Relaxed structures: Ir2S3

In Ir2S3, one Ir atom in 16 was replaced by Co, Pt or Pb. All runs used one cell of 40 atoms, in which the atoms and the lattice relaxed.

Ir2S3 (Pbcn), relaxed in r2SCAN+rVV10:
{"group": "Pbcn", "cell": {"a": 8.475, "b": 6.012, "c": 6.15}, "sites": [["Ir", "8d", 0.1081, 0.2493, 0.0298], ["S", "4c", 0, 0.4547, 0.75], ["S", "8d", 0.1504, 0.1092, 0.3909]]}

Ir2S3 (Pbcn), relaxed in HSE06:
{"group": "Pbcn", "cell": {"a": 8.448, "b": 6.0, "c": 6.142}, "sites": [["Ir", "8d", 0.1074, 0.2494, 0.0302], ["S", "4c", 0, 0.4559, 0.75], ["S", "8d", 0.1496, 0.1093, 0.3902]]}

Ir2S3 (Pbcn), relaxed in HISS+SOC:
{"group": "Pbcn", "cell": {"a": 8.45, "b": 5.996, "c": 6.142}, "sites": [["Ir", "8d", 0.1069, 0.2495, 0.5308], ["S", "4c", 0, 0.4557, 0.25], ["S", "8d", 0.1494, 0.1095, 0.8903]]}

Co substituting for Ir in Ir2S3 (Pbcn), 1 in 16, relaxed in r2SCAN:
40
Lattice="-0.0051 6.0106 6.1498 -0.0044 -6.0114 6.1506 8.4879 -6.0115 -0.0061" pbc="T T T"
S 7.236 -5.323 0.631
S 2.966 -2.349 2.404
S 1.264 0.654 2.364
Ir 7.584 -4.515 2.859
Ir 5.157 -1.509 2.887
Ir 3.32 -4.511 3.257
Ir 0.918 -1.5 3.26
S 7.214 -6.673 3.738
S 5.519 -3.667 3.738
S 4.239 -6.285 4.608
S 8.483 -3.277 4.605
S 4.234 -0.276 4.608
S 0.022 -3.308 4.659
S 2.924 -3.683 5.488
S 1.272 -0.656 5.483
S 2.957 2.351 5.476
Ir 7.584 -7.523 5.973
Ir 5.152 -4.509 5.961
Ir 7.57 -1.478 5.961
Ir 5.157 1.509 5.958
Ir 3.318 -7.507 6.334
Co 0.881 -4.521 6.345
Ir 3.315 -1.513 6.333
Ir 0.909 1.499 6.335
S 5.518 -8.361 6.816
S 7.206 -5.354 6.817
S 5.514 -2.349 6.813
S 4.237 -5.739 7.683
S 0.025 -2.758 7.684
S 4.244 0.27 7.683
S -0.005 3.282 7.691
S 2.961 -2.347 8.554
S 1.268 0.656 8.553
Ir 5.154 -1.511 9.038
Ir 7.571 -4.514 9.051
Ir 3.311 -4.505 9.396
Ir 0.907 -1.495 9.413
S 7.205 -6.669 9.889
S 5.512 -3.665 9.891
S 1.256 -0.607 11.653

Co substituting for Ir in Ir2S3 (Pbcn), 1 in 16, relaxed in PBEsol:
40
Lattice="-0.0063 5.9753 6.0977 -0.0045 -5.9774 6.0998 8.4091 -5.9776 -0.0064" pbc="T T T"
S 7.179 -5.287 0.624
S 1.249 0.654 2.33
S 2.939 -2.336 2.381
Ir 7.505 -4.491 2.838
Ir 5.117 -1.502 2.864
Ir 3.28 -4.486 3.23
Ir 0.918 -1.491 3.231
S 7.148 -6.636 3.71
S 5.466 -3.648 3.711
S 4.198 -6.241 4.569
S 0.027 -3.284 4.629
S 8.402 -3.248 4.567
S 4.193 -0.266 4.569
S 2.882 -3.67 5.444
S 1.259 -0.653 5.433
S 2.929 2.335 5.426
Ir 7.506 -7.481 5.925
Ir 5.107 -4.484 5.914
Ir 7.491 -1.47 5.913
Ir 5.118 1.5 5.908
Ir 3.276 -7.464 6.279
Co 0.885 -4.494 6.287
Ir 3.274 -1.508 6.278
Ir 0.907 1.489 6.28
S 5.466 -8.313 6.761
S 7.138 -5.323 6.763
S 5.461 -2.337 6.758
S 4.197 -5.718 7.62
S 0.031 -2.759 7.615
S 4.206 0.258 7.618
S -0.007 3.252 7.627
S 2.933 -2.333 8.48
S 1.254 0.652 8.478
Ir 7.494 -4.488 8.98
Ir 5.113 -1.505 8.964
Ir 3.269 -4.481 9.314
Ir 0.906 -1.485 9.333
S 7.138 -6.633 9.809
S 5.459 -3.646 9.811
S 1.24 -0.594 11.557

Co substituting for Ir in Ir2S3 (Pbcn), 1 in 16, relaxed in r2SCAN+rVV10:
40
Lattice="-0.0049 5.9947 6.132 -0.0039 -5.9956 6.1329 8.4606 -5.9959 -0.0057" pbc="T T T"
S 7.213 -5.308 0.629
S 2.955 -2.344 2.397
S 1.261 0.653 2.354
Ir 7.557 -4.504 2.852
Ir 5.143 -1.505 2.879
Ir 3.307 -4.5 3.249
Ir 0.918 -1.495 3.251
S 7.19 -6.655 3.728
S 5.503 -3.657 3.729
S 4.226 -6.269 4.595
S 0.023 -3.3 4.646
S 8.455 -3.268 4.592
S 4.22 -0.276 4.595
S 2.909 -3.675 5.474
S 1.27 -0.654 5.466
S 2.946 2.345 5.46
Ir 5.137 -4.497 5.945
Ir 7.544 -1.475 5.944
Ir 5.143 1.505 5.94
Ir 7.557 -7.503 5.955
Ir 3.305 -7.487 6.316
Co 0.881 -4.509 6.326
Ir 3.302 -1.509 6.316
Ir 0.909 1.495 6.317
S 5.502 -8.34 6.797
S 7.182 -5.34 6.798
S 5.498 -2.343 6.794
S 4.224 -5.724 7.662
S 0.027 -2.751 7.66
S 4.231 0.27 7.661
S -0.005 3.274 7.669
S 2.95 -2.341 8.529
S 1.266 0.654 8.528
Ir 7.545 -4.503 9.025
Ir 5.141 -1.507 9.012
Ir 3.298 -4.494 9.369
Ir 0.907 -1.491 9.386
S 7.181 -6.652 9.861
S 5.496 -3.655 9.863
S 1.254 -0.602 11.619

Co substituting for Ir in Ir2S3 (Pbcn), 1 in 16, relaxed in HSE06:
40
Lattice="-0.0044 5.9841 6.1259 -0.0034 -5.9846 6.1265 8.4351 -5.9851 -0.0051" pbc="T T T"
S 7.196 -5.3 0.634
S 2.953 -2.339 2.391
S 1.252 0.649 2.353
Ir 7.539 -4.494 2.849
Ir 5.122 -1.501 2.875
Ir 3.304 -4.492 3.246
Ir 0.909 -1.495 3.251
S 7.174 -6.643 3.73
S 5.48 -3.651 3.728
S 4.215 -6.251 4.591
S 0.02 -3.283 4.636
S 8.43 -3.256 4.588
S 4.208 -0.267 4.59
S 2.945 2.34 5.45
S 2.916 -3.665 5.46
S 1.26 -0.653 5.457
Ir 7.539 -7.49 5.948
Ir 5.118 -4.489 5.937
Ir 7.527 -1.474 5.936
Ir 5.12 1.502 5.933
Ir 3.303 -7.474 6.312
Co 0.873 -4.499 6.325
Ir 3.299 -1.504 6.312
Ir 0.901 1.494 6.312
S 5.478 -8.324 6.795
S 7.167 -5.33 6.797
S 5.476 -2.338 6.792
S 4.213 -5.721 7.654
S 0.025 -2.75 7.654
S 4.218 0.262 7.653
S -0.005 3.261 7.661
S 2.949 -2.336 8.516
S 1.257 0.653 8.516
Ir 7.528 -4.495 9.012
Ir 5.12 -1.503 9.001
Ir 3.297 -4.485 9.363
Ir 0.899 -1.49 9.38
S 7.166 -6.641 9.856
S 5.473 -3.649 9.857
S 1.247 -0.608 11.599

Co substituting for Ir in Ir2S3 (Pbcn), 1 in 16, relaxed in HISS+SOC:
40
Lattice="-0.0039 5.9807 6.127 -0.0027 -5.9807 6.127 8.4348 -5.9816 -0.0046" pbc="T T T"
S 7.199 -5.296 0.635
S 2.955 -2.336 2.391
S 1.25 0.651 2.353
Ir 7.543 -4.491 2.848
Ir 5.118 -1.5 2.872
Ir 3.309 -4.489 3.25
Ir 0.905 -1.494 3.255
S 7.176 -6.64 3.732
S 5.478 -3.649 3.73
S 4.215 -6.248 4.592
S 0.02 -3.283 4.638
S 8.431 -3.256 4.589
S 4.209 -0.268 4.591
S 2.916 -3.665 5.462
S 1.259 -0.653 5.458
S 2.948 2.338 5.451
Ir 7.543 -7.485 5.945
Ir 5.113 -4.486 5.935
Ir 7.532 -1.475 5.934
Ir 5.116 1.501 5.93
Ir 3.309 -7.469 6.316
Co 0.867 -4.495 6.329
Ir 3.304 -1.502 6.316
Ir 0.897 1.494 6.317
S 5.476 -8.318 6.796
S 7.17 -5.326 6.799
S 5.475 -2.335 6.793
S 4.214 -5.715 7.656
S 0.025 -2.746 7.654
S 4.219 0.265 7.654
S -0.004 3.26 7.663
S 2.952 -2.333 8.517
S 1.256 0.654 8.517
Ir 7.533 -4.492 9.01
Ir 5.117 -1.501 8.999
Ir 3.303 -4.483 9.368
Ir 0.896 -1.49 9.384
S 7.169 -6.638 9.857
S 5.472 -3.648 9.859
S 1.246 -0.608 11.599

Pt substituting for Ir in Ir2S3 (Pbcn), 1 in 16, relaxed in r2SCAN:
40
Lattice="-0.0064 6.0522 6.1879 0.004 -6.038 6.1739 8.5107 -6.0524 -0.0086" pbc="T T T"
S 7.214 -5.397 0.665
S 2.98 -2.364 2.412
S 1.282 0.651 2.44
Ir 7.594 -4.538 2.891
Ir 5.171 -1.517 2.905
Ir 3.345 -4.527 3.261
Ir 0.912 -1.501 3.277
S 7.23 -6.703 3.753
S 5.539 -3.683 3.754
S 8.502 -9.321 4.61
S 4.26 -6.322 4.629
S 8.503 -3.301 4.63
S 4.254 -0.27 4.632
S 3.003 -3.66 5.473
S 1.272 -0.651 5.509
S 2.973 2.36 5.512
Ir 7.587 -7.545 5.997
Ir 5.175 -4.526 5.99
Ir 7.592 -1.505 5.997
Ir 5.167 1.514 5.997
Pt 0.927 -4.536 6.347
Ir 3.345 -7.573 6.358
Ir 3.337 -1.508 6.357
Ir 0.912 1.512 6.368
S 5.539 -8.407 6.848
S 7.228 -5.383 6.853
S 5.529 -2.357 6.851
S 8.502 -8.756 7.737
S 4.253 -5.767 7.72
S 4.246 0.274 7.726
S -0.003 3.304 7.73
S 2.969 -2.357 8.592
S 1.274 0.67 8.6
Ir 7.591 -4.531 9.083
Ir 5.165 -1.511 9.083
Ir 3.336 -4.521 9.452
Ir 0.909 -1.497 9.463
S 7.233 -6.696 9.945
S 5.531 -3.674 9.938
S 1.3 -0.696 11.671

Pt substituting for Ir in Ir2S3 (Pbcn), 1 in 16, relaxed in PBEsol:
40
Lattice="-0.0045 6.016 6.1361 0.0033 -6.0071 6.1274 8.4343 -6.0171 -0.0052" pbc="T T T"
S 7.148 -5.366 0.669
S 2.955 -2.35 2.391
S 1.27 0.647 2.42
Ir 7.517 -4.515 2.874
Ir 5.133 -1.509 2.885
Ir 3.307 -4.503 3.235
Ir 0.913 -1.495 3.249
S 7.166 -6.668 3.731
S 5.488 -3.664 3.73
S 8.426 -9.26 4.576
S 4.221 -6.277 4.595
S 8.428 -3.272 4.595
S 4.217 -0.259 4.596
S 2.979 -3.641 5.428
S 1.261 -0.651 5.462
S 2.948 2.345 5.464
Ir 5.137 -4.502 5.948
Ir 7.513 -7.505 5.953
Ir 7.516 -1.498 5.952
Ir 5.129 1.506 5.951
Ir 3.308 -7.531 6.31
Pt 0.927 -4.515 6.3
Ir 3.3 -1.501 6.305
Ir 0.913 1.501 6.313
S 5.487 -8.361 6.8
S 7.165 -5.354 6.804
S 5.48 -2.345 6.802
S 8.424 -8.724 7.678
S 4.217 -5.747 7.662
S 4.21 0.26 7.665
S -0.002 3.271 7.667
S 2.945 -2.345 8.522
S 1.263 0.663 8.525
Ir 7.516 -4.509 9.015
Ir 5.129 -1.506 9.015
Ir 3.298 -4.498 9.377
Ir 0.911 -1.492 9.384
S 7.169 -6.663 9.871
S 5.482 -3.657 9.864
S 1.286 -0.693 11.578

Pt substituting for Ir in Ir2S3 (Pbcn), 1 in 16, relaxed in r2SCAN+rVV10:
40
Lattice="-0.0062 6.0366 6.1703 0.0046 -6.0222 6.1561 8.4833 -6.037 -0.0082" pbc="T T T"
S 7.19 -5.383 0.664
S 2.969 -2.359 2.406
S 1.279 0.649 2.432
Ir 7.568 -4.527 2.883
Ir 5.156 -1.513 2.898
Ir 3.332 -4.516 3.252
Ir 0.912 -1.498 3.267
S 7.206 -6.685 3.743
S 5.523 -3.673 3.744
S 8.474 -9.298 4.597
S 4.246 -6.306 4.616
S 8.476 -3.292 4.617
S 4.241 -0.269 4.619
S 2.991 -3.65 5.457
S 1.27 -0.649 5.493
S 2.962 2.354 5.496
Ir 7.56 -7.526 5.979
Ir 5.161 -4.514 5.974
Ir 7.565 -1.501 5.98
Ir 5.153 1.511 5.98
Ir 3.333 -7.554 6.341
Pt 0.926 -4.524 6.328
Ir 3.324 -1.504 6.339
Ir 0.912 1.509 6.349
S 5.523 -8.385 6.829
S 7.204 -5.369 6.834
S 5.513 -2.352 6.833
S 8.476 -8.733 7.715
S 4.239 -5.752 7.698
S 4.233 0.274 7.704
S -0.002 3.296 7.708
S 2.958 -2.351 8.567
S 1.272 0.667 8.574
Ir 7.564 -4.519 9.057
Ir 5.152 -1.507 9.057
Ir 3.323 -4.509 9.425
Ir 0.909 -1.493 9.436
S 7.209 -6.678 9.917
S 5.515 -3.664 9.91
S 1.298 -0.693 11.637

Pt substituting for Ir in Ir2S3 (Pbcn), 1 in 16, relaxed in HSE06:
40
Lattice="-0.0085 6.0323 6.1689 0.0077 -6.004 6.1412 8.4559 -6.0295 -0.0145" pbc="T T T"
S 7.181 -5.373 0.658
S 2.966 -2.354 2.397
S 1.266 0.655 2.418
Ir 7.551 -4.516 2.871
Ir 5.133 -1.509 2.891
Ir 3.328 -4.508 3.247
Ir 0.906 -1.492 3.264
S 7.192 -6.673 3.733
S 5.5 -3.666 3.741
S 8.442 -9.273 4.587
S 4.236 -6.285 4.602
S 8.447 -3.277 4.607
S 4.227 -0.258 4.612
S 2.984 -3.64 5.443
S 1.259 -0.64 5.481
S 2.96 2.354 5.486
Ir 7.54 -7.505 5.96
Ir 5.138 -4.504 5.959
Ir 7.547 -1.495 5.969
Ir 5.129 1.511 5.971
Ir 3.331 -7.536 6.327
Pt 0.917 -4.504 6.309
Ir 3.317 -1.495 6.333
Ir 0.904 1.514 6.346
S 5.502 -8.366 6.818
S 7.187 -5.353 6.825
S 5.487 -2.342 6.825
S 8.447 -8.708 7.702
S 4.226 -5.745 7.682
S 4.219 0.272 7.695
S 0 3.291 7.703
S 2.955 -2.337 8.55
S 1.262 0.676 8.562
Ir 7.546 -4.504 9.038
Ir 5.129 -1.496 9.04
Ir 3.322 -4.493 9.408
Ir 0.899 -1.481 9.427
S 7.194 -6.659 9.901
S 5.491 -3.65 9.897
S 1.293 -0.689 11.612

Pb substituting for Ir in Ir2S3 (Pbcn), 1 in 16, relaxed in r2SCAN:
40
Lattice="-0.0165 6.0809 6.2394 -0.0282 -6.073 6.2316 8.5855 -6.0687 -0.0347" pbc="T T T"
S 7.198 -5.436 0.651
S 2.993 -2.356 2.4
S 1.28 0.631 2.684
Ir 7.624 -4.556 2.895
Ir 5.201 -1.501 2.904
Ir 3.393 -4.533 3.223
Ir 0.859 -1.516 3.336
S 5.6 -3.698 3.714
S 7.255 -6.73 3.763
S 8.489 -9.31 4.57
S 4.287 -6.348 4.647
S 8.539 -3.321 4.646
S 4.289 -0.248 4.655
S 3.249 -3.553 5.341
S 1.247 -0.677 5.579
S 2.975 2.374 5.559
Ir 7.603 -7.585 6.042
Ir 5.256 -4.522 5.996
Ir 7.626 -1.517 6.036
Ir 5.156 1.51 6.049
Ir 3.359 -7.618 6.398
Ir 3.377 -1.478 6.381
Ir 0.878 1.506 6.425
Pb 1.189 -4.56 6.473
S 5.535 -8.442 6.901
S 7.277 -5.421 6.9
S 5.576 -2.347 6.888
S 8.437 -8.742 7.837
S 4.26 -5.753 7.76
S 8.54 -2.761 7.768
S 4.237 0.264 7.766
S 2.948 -2.375 8.645
S 1.244 0.668 8.681
Ir 7.606 -4.558 9.12
Ir 5.17 -1.52 9.136
Ir 0.845 -1.523 9.545
Ir 3.346 -4.535 9.568
S 7.246 -6.716 10.022
S 5.538 -3.687 10.015
S 1.263 -0.866 11.741

Pb substituting for Ir in Ir2S3 (Pbcn), 1 in 16, relaxed in PBEsol:
40
Lattice="-0.0124 6.049 6.1898 -0.0258 -6.0361 6.1772 8.5037 -6.0331 -0.0327" pbc="T T T"
S 7.132 -5.403 0.649
S 2.961 -2.338 2.381
S 1.266 0.633 2.669
Ir 7.546 -4.53 2.872
Ir 5.158 -1.49 2.886
Ir 3.348 -4.507 3.195
Ir 0.866 -1.51 3.3
S 7.188 -6.693 3.734
S 5.544 -3.676 3.688
S 8.407 -9.248 4.534
S 4.249 -6.295 4.611
S 8.46 -3.288 4.608
S 4.249 -0.233 4.619
S 3.23 -3.521 5.294
S 1.236 -0.67 5.528
S 2.948 2.367 5.514
Ir 7.526 -7.539 5.989
Ir 5.22 -4.494 5.952
Ir 7.55 -1.503 5.99
Ir 5.115 1.509 6.002
Ir 3.322 -7.567 6.345
Ir 3.336 -1.464 6.334
Pb 1.196 -4.541 6.413
Ir 0.883 1.501 6.367
S 5.483 -8.391 6.847
S 7.213 -5.387 6.846
S 5.525 -2.329 6.84
S 4.224 -5.726 7.698
S 8.466 -2.754 7.705
S 4.202 0.259 7.707
S 8.358 -8.703 7.766
S 2.924 -2.352 8.57
S 1.236 0.668 8.602
Ir 7.531 -4.532 9.048
Ir 5.133 -1.507 9.067
Ir 3.311 -4.501 9.485
Ir 0.853 -1.514 9.454
S 7.179 -6.677 9.94
S 5.491 -3.662 9.937
S 1.253 -0.863 11.633

Pb substituting for Ir in Ir2S3 (Pbcn), 1 in 16, relaxed in r2SCAN+rVV10:
40
Lattice="-0.016 6.0638 6.2214 -0.0286 -6.0552 6.2128 8.5554 -6.0507 -0.0351" pbc="T T T"
S 7.176 -5.418 0.648
S 2.979 -2.348 2.392
S 1.276 0.628 2.678
Ir 7.595 -4.544 2.885
Ir 5.185 -1.496 2.895
Ir 3.376 -4.521 3.211
Ir 0.861 -1.516 3.326
S 5.581 -3.687 3.703
S 7.228 -6.712 3.752
S 8.462 -9.289 4.561
S 4.271 -6.328 4.633
S 8.509 -3.31 4.632
S 4.274 -0.246 4.642
S 3.235 -3.538 5.321
S 2.962 2.37 5.543
S 1.244 -0.675 5.563
Ir 7.574 -7.564 6.022
Ir 5.239 -4.508 5.977
Ir 7.598 -1.51 6.017
Ir 5.14 1.508 6.03
Ir 3.343 -7.593 6.379
Ir 3.362 -1.471 6.364
Ir 0.878 1.502 6.405
Pb 1.195 -4.545 6.459
S 5.516 -8.417 6.88
S 7.249 -5.405 6.879
S 5.558 -2.34 6.869
S 4.244 -5.734 7.737
S 8.511 -2.752 7.744
S 4.223 0.265 7.743
S 8.406 -8.718 7.812
S 2.934 -2.366 8.618
S 1.242 0.666 8.654
Ir 7.577 -4.546 9.094
Ir 5.154 -1.515 9.109
Ir 3.331 -4.52 9.539
Ir 0.845 -1.519 9.514
S 7.218 -6.696 9.991
S 5.52 -3.675 9.986
S 1.258 -0.857 11.704

Pb substituting for Ir in Ir2S3 (Pbcn), 1 in 16, relaxed in HSE06:
40
Lattice="-0.0147 6.0529 6.2127 -0.0282 -6.0425 6.2025 8.5318 -6.0382 -0.0348" pbc="T T T"
S 7.155 -5.413 0.656
S 2.98 -2.343 2.386
S 1.266 0.635 2.672
Ir 7.579 -4.533 2.882
Ir 5.167 -1.493 2.889
Ir 3.377 -4.511 3.211
Ir 0.853 -1.51 3.322
S 7.217 -6.698 3.75
S 5.557 -3.68 3.705
S 8.437 -9.262 4.553
S 4.261 -6.306 4.624
S 8.487 -3.294 4.623
S 4.264 -0.239 4.637
S 3.225 -3.537 5.316
S 1.233 -0.673 5.546
S 2.962 2.368 5.531
Ir 7.559 -7.546 6.006
Ir 5.219 -4.5 5.964
Ir 7.583 -1.51 6.004
Ir 5.124 1.507 6.019
Ir 3.341 -7.575 6.372
Pb 1.181 -4.54 6.445
Ir 3.359 -1.47 6.355
Ir 0.871 1.503 6.398
S 5.497 -8.398 6.874
S 7.239 -5.39 6.87
S 5.533 -2.334 6.861
S 4.236 -5.732 7.726
S 8.489 -2.752 7.733
S 4.215 0.26 7.73
S 8.381 -8.705 7.802
S 2.937 -2.358 8.602
S 1.234 0.667 8.636
Ir 7.565 -4.532 9.078
Ir 5.135 -1.508 9.092
Ir 3.329 -4.51 9.526
Ir 0.838 -1.515 9.502
S 7.208 -6.683 9.978
S 5.501 -3.667 9.976
S 1.248 -0.857 11.687
